Relaxed structures: AlPO4

One point defect at a time was put into strained AlPO4: Al vacancy; Al-on-P antisite. The perfect cell has 30 atoms. Its lattice was held, and the atoms relaxed.

A neutral Al vacancy in AlPO4 (I-4), under -1% of biaxial strain in the (001) plane, 30-atom cell, spin-polarized, relaxed in PBEsol:
{"group": "I-4", "cell": {"a": 11.149, "c": 7.441}, "sites": [["Al", "8g", 0.112, 0.3009, 0.5038], ["O", "8g", 0.0097, 0.109, 0.8349], ["O", "8g", 0.0105, 0.7122, 0.6521], ["O", "8g", 0.0764, 0.5833, 0.1334], ["O", "8g", 0.1227, 0.1657, 0.3863], ["O", "8g", 0.1696, 0.7463, 0.8833], ["P", "2c", 0, 0.5, 0.25], ["P", "8g", 0.0865, 0.8097, 0.7482]]}

A neutral Al-on-P antisite in AlPO4 (I-4), under -1% of biaxial strain in the (001) plane, 30-atom cell, spin-polarized, relaxed in PBEsol:
{"group": "I-4", "cell": {"a": 11.149, "c": 7.441}, "sites": [["Al", "2a", 0, 0, 0], ["Al", "2c", 0, 0.5, 0.25], ["Al", "8g", 0.1018, 0.2966, 0.5211], ["O", "8g", 0.0259, 0.8725, 0.8725], ["O", "8g", 0.0315, 0.7127, 0.6417], ["O", "8g", 0.0684, 0.5946, 0.0969], ["O", "8g", 0.1082, 0.1712, 0.3804], ["O", "8g", 0.2053, 0.733, 0.8495], ["P", "8g", 0.1086, 0.8029, 0.746]]}
